Crystal record: In2SnF6 (C2/m)

In2SnF6 was built from In2TiF6 (C2/m) by replacing Ti by Sn.

The geometry is from PBEsol (GPAW, 600 eV cutoff) under symmetry constraints. Single-point runs followed with the hybrid HSE06 (VASP). Values from the machine-learned potential PET-OMat-S and r2SCAN (VASP) follow a separate relaxation.

Computing times, on virtual CPUs of a shared Intel Xeon server
Method | k-points | One run
PBEsol (GPAW) | 6×6×5 | 3.6 min on 2 CPUs
r2SCAN (VASP) | 6×6×5 | not given
OFR2 (VASP) | 6×6×5 | not given
HSE06 (VASP) | 3×3×3 | not given
RS-DDH (VASP) | 3×3×3 | not given
PET-OMat-S | n/a | under 1 s on 1 CPU
One run is the wall time to compute the 9-atom cell from scratch, at fixed geometry with those k-points, plus any analysis of its bands, orbitals and charges, which differs between methods. One run of RS-DDH (VASP) leaves out the run for its permittivity.

Optical values are for the mean permittivity over polarisations, from direct transitions, broadened by 0.1 eV or more, and lack excitons, local fields and phonons. They have a k-mesh of their own (8×8×8), which can leave them a few per cent off. For HSE06 they come from the transitions of PBEsol, all moved by the difference between the direct gaps, which can jump by a few tenths of an eV where that gap changes its k-point or its bands. The onset of absorption is not the band gap. In tests on known crystals, it was typically 23% too low in PBEsol and 8% too low in r2SCAN, but 9% too high with the hybrid HSE06. In tests on transparent crystals, the index at 589 nm was typically 11% too high in PBEsol and 6% too high in r2SCAN, and 3 or 4% off with the hybrid HSE06. In tests on known crystals, the index and extinction at 193 nm were typically 0.1 off, and at times 0.6. A method whose gap is too narrow can find absorption in a crystal that is really transparent at that wavelength.

Monoclinic, C2/m (No. 12), with a = 6.862 Å, b = 7.603 Å, c = 6.654 Å, β = 110.3°
F 4i (0.299, 0, 0.018), 8j (0.060, 0.181, 0.227)
Sn 2a (0, 0, 0)
In 4i (0.642, 0, 0.332)

In has 4 F at 2.50 to 2.55 Å; Sn has 6 F at 1.98 to 2.01 Å.

Property | PBEsol | HSE06 | PET-OMat-S | r2SCAN
Band gap (eV) | 1.85 | 2.66 | n/a | 2.28
Formation energy (eV/atom) | −2.139 | n/a | n/a | −2.363
Volume per atom (Å³) | 18.08 | n/a | 20.12 | 18.41
Onset of strong absorption (10 per μm), in eV | 2.36 | 3.14 | n/a | 2.78
Reflectance at 589 nm (%) | 17.9 | 11.5 | n/a | 12.6
Refractive index at 589 nm | 2.46 | 2.03 | n/a | 2.10
Extinction coefficient at 193 nm | 0.91 | 0.68 | n/a | 0.67
Bulk modulus (GPa) | n/a | n/a | 14 | n/a
Harmonic-mean electron mass (m_e) | 0.515 | n/a | n/a | 0.528

In PBEsol the gap is indirect; the valence edge is mainly In s and F p; the conduction edge is mainly Sn s, F p and In p. The hybrid RS-DDH in the program VASP disagrees on the band gap, giving 3.46 eV.

At 0 K, PET-OMat-S finds no imaginary vibration in a supercell of 72 atoms.